Relaxed structures: Ca2MoFeSi2

Hydrostatic pressure was applied to Ca2MoFeSi2. The atoms and the lattice relaxed at each pressure.

Ca2MoFeSi2 (P-4m2), at 1.5 GPa, spin-polarized, relaxed in PBEsol (GPAW):
{"group": "P-4m2", "cell": {"a": 3.906, "c": 7.497}, "sites": [["Ca", "2g", 0, 0.5, 0.3403], ["Fe", "1a", 0, 0, 0], ["Mo", "1b", 0.5, 0.5, 0], ["Si", "2g", 0, 0.5, 0.7967]]}

Ca2MoFeSi2 (P-4m2), at 3 GPa, spin-polarized, relaxed in PBEsol (GPAW):
{"group": "P-4m2", "cell": {"a": 3.886, "c": 7.424}, "sites": [["Ca", "2g", 0, 0.5, 0.3426], ["Fe", "1a", 0, 0, 0], ["Mo", "1b", 0.5, 0.5, 0], ["Si", "2g", 0, 0.5, 0.7939]]}

Ca2MoFeSi2 (P-4m2), at 6 GPa, spin-polarized, relaxed in PBEsol (GPAW):
{"group": "P-4m2", "cell": {"a": 3.849, "c": 7.314}, "sites": [["Ca", "2g", 0, 0.5, 0.3458], ["Fe", "1a", 0, 0, 0], ["Mo", "1b", 0.5, 0.5, 0], ["Si", "2g", 0, 0.5, 0.7898]]}
